Relaxed structures: Ba5Nb4O15

In Ba5Nb4O15, one Nb atom in 4 (3-fold site) was replaced by Zr, Hf or Ta. All runs used one cell of 24 atoms, in which the atoms and the lattice relaxed.

Zr substituting for Nb (3-fold site) in Ba5Nb4O15 (P-3m1), 1 in 4, spin-polarized, relaxed in r2SCAN (VASP):
24
Lattice="5.829 0 0 -2.9145 5.0481 0 0 0 11.9524" pbc="T T T"
Nb 2.915 1.683 1.204
O 1.497 0.864 2.249
O 4.332 0.864 2.249
O 2.915 3.32 2.249
Ba 0 3.365 2.477
Zr 0 0 3.667
O 0 1.711 4.689
O -1.433 4.193 4.689
O 1.433 4.193 4.689
Ba 2.915 1.683 5.184
Ba 0 3.365 6.806
O 1.428 0.825 7.365
O 4.401 0.825 7.365
O 2.915 3.399 7.365
Nb 0 0 8.18
Ba 2.915 1.683 9.45
O 0 1.712 9.679
O -1.432 4.192 9.679
O 1.432 4.192 9.679
Nb 0 3.365 10.678
Ba 0 0 11.918
O -1.456 2.525 11.942
O 1.456 2.525 11.942
O 0 5.047 11.942

Zr substituting for Nb (3-fold site) in Ba5Nb4O15 (P-3m1), 1 in 4, spin-polarized, relaxed in PBEsol (VASP):
24
Lattice="5.7856 0 0 -2.8928 5.0104 0 0 0 11.8429" pbc="T T T"
Nb 2.893 1.67 1.199
O 1.477 0.853 2.234
O 4.309 0.853 2.234
O 2.893 3.305 2.234
Ba 0 3.34 2.474
Zr 0 0 3.663
O 0 1.72 4.651
O -1.403 4.15 4.651
O 1.403 4.15 4.651
Ba 2.893 1.67 5.145
Ba 0 3.34 6.75
O 1.429 0.825 7.282
O 4.357 0.825 7.282
O 2.893 3.36 7.282
Nb 0 0 8.104
Ba 2.893 1.67 9.352
O 0 1.687 9.579
O -1.431 4.167 9.579
O 1.431 4.167 9.579
Nb 0 3.34 10.582
Ba 0 0 11.812
O -1.444 2.506 11.827
O 1.444 2.506 11.827
O 0 5.008 11.827

Hf substituting for Nb (3-fold site) in Ba5Nb4O15 (P-3m1), 1 in 4, spin-polarized, relaxed in r2SCAN (VASP):
24
Lattice="5.8185 0 0 -2.9093 5.039 0 0 0 11.9366" pbc="T T T"
O 2.909 0.002 0.001
O 1.456 2.518 0.001
O 4.362 2.518 0.001
Nb 2.909 1.68 1.211
O 1.486 0.858 2.262
O 4.332 0.858 2.262
O 2.909 3.323 2.262
Ba 0 3.359 2.485
Hf 0 0 3.638
O 0 1.688 4.667
O -1.447 4.195 4.667
O 1.447 4.195 4.667
Ba 2.909 1.68 5.157
Ba 0 3.359 6.772
O 1.428 0.824 7.353
O 4.391 0.824 7.353
O 2.909 3.39 7.353
Nb 0 0 8.166
Ba 2.909 1.68 9.435
O 0 1.708 9.672
O -1.43 4.185 9.672
O 1.43 4.185 9.672
Nb 0 3.359 10.667
Ba 0 0 11.906

Hf substituting for Nb (3-fold site) in Ba5Nb4O15 (P-3m1), 1 in 4, spin-polarized, relaxed in PBEsol (VASP):
24
Lattice="5.7759 0 0 -2.888 5.0021 0 0 0 11.839" pbc="T T T"
Nb 2.888 1.667 1.201
O 1.468 0.848 2.245
O 4.308 0.848 2.245
O 2.888 3.307 2.245
Ba 0 3.335 2.484
Hf 0 0 3.626
O 0 1.696 4.639
O -1.42 4.154 4.639
O 1.42 4.154 4.639
Ba 2.888 1.667 5.13
Ba 0 3.335 6.723
O 1.429 0.825 7.281
O 4.347 0.825 7.281
O 2.888 3.352 7.281
Nb 0 0 8.098
Ba 2.888 1.667 9.345
O 0 1.683 9.584
O -1.43 4.16 9.584
O 1.43 4.16 9.584
Nb 0 3.335 10.581
Ba 0 0 11.808
O 2.888 0 11.835
O -1.444 2.501 11.835
O 1.444 2.501 11.835

Ta substituting for Nb (3-fold site) in Ba5Nb4O15 (P-3m1), 1 in 4, relaxed in r2SCAN (VASP):
24
Lattice="5.8084 0 0 -2.9042 5.0302 0 0 0 11.8327" pbc="T T T"
O 2.904 0.005 0.008
O 1.456 2.513 0.008
O 4.352 2.513 0.008
Nb 2.904 1.677 1.234
O 1.471 0.849 2.271
O 4.338 0.849 2.271
O 2.904 3.332 2.271
Ba 0 3.353 2.484
Ta 0 0 3.716
O 0 1.647 4.578
O -1.478 4.207 4.578
O 1.478 4.207 4.578
Ba 2.904 1.677 5.08
Ba 0 3.353 6.714
O 1.426 0.823 7.26
O 4.383 0.823 7.26
O 2.904 3.384 7.26
Nb 0 0 8.084
Ba 2.904 1.677 9.36
O 0 1.705 9.574
O -1.427 4.178 9.574
O 1.427 4.178 9.574
Nb 0 3.353 10.586
Ba 0 0 11.829

Ta substituting for Nb (3-fold site) in Ba5Nb4O15 (P-3m1), 1 in 4, relaxed in PBEsol (VASP):
24
Lattice="5.765 0 0 -2.8825 4.9927 0 0 0 11.7349" pbc="T T T"
O 2.883 0.004 0.006
O 1.444 2.495 0.006
O 4.321 2.495 0.006
Nb 2.883 1.664 1.223
O 1.451 0.838 2.257
O 4.314 0.838 2.257
O 2.883 3.317 2.257
Ba 0 3.328 2.477
Ta 0 0 3.69
O 0 1.65 4.553
O -1.454 4.168 4.553
O 1.454 4.168 4.553
Ba 2.883 1.664 5.044
Ba 0 3.328 6.66
O 1.427 0.824 7.189
O 4.338 0.824 7.189
O 2.883 3.345 7.189
Nb 0 0 8.015
Ba 2.883 1.664 9.267
O 0 1.681 9.488
O -1.426 4.152 9.488
O 1.426 4.152 9.488
Nb 0 3.328 10.499
Ba 0 0 11.73
